BaGaSn4 (P3m1)

BaGaSn4 was derived from BaSn5 (P6/mmm) by replacing 20% of the Sn by Ga in an ordered pattern.

Method
r2SCAN: meta-GGA DFT (VASP), gave the structure
PBEsol: plane-wave DFT (GPAW), relaxed for itself
SevenNet-0: machine-learned potential, relaxed for itself

Computing times, on virtual CPUs of a shared Intel Xeon server
Method | k-points | One run
r2SCAN (VASP) | 9×9×6 | not given
r2SCAN (GPAW) | 9×9×6 | 2.3 min on 8 CPUs
PBEsol (GPAW) | 9×9×6 | 2.9 min on 2 CPUs
SevenNet-0 | n/a | under 1 s on 1 CPU
One run is the wall time to compute the 6-atom cell from scratch, at fixed geometry with those k-points, plus any analysis of its bands, orbitals and charges, which differs between methods.

The density of states is a broadened average over interpolated bands, and can be 20% or more from the value at the Fermi level itself.

Structure
The crystal is trigonal, P3m1 (No. 156), with a = 5.263 Å, c = 7.269 Å. Its sites are Ga 1c (2/3, 1/3, 0.809); Sn 1a (0, 0, 0.993), 1c (2/3, 1/3, 0.197), 1b (1/3, 2/3, 0.201), 1b (1/3, 2/3, 0.795); Ba 1a (0, 0, 0.504).

Stability
At 0 K, SevenNet-0 finds a vibration that is very soft or unstable.

Properties
Property | Method and value
Formation energy (eV/atom) | r2SCAN gives −0.256, PBEsol gives −0.339, SevenNet-0 gives −0.322
Volume per atom (Å³) | r2SCAN gives 29.06, PBEsol gives 27.79, SevenNet-0 gives 29.73
Density of states within 0.4 eV of E_F (states/eV per atom) | r2SCAN gives 0.43, PBEsol gives 0.46

It has no band gap in r2SCAN.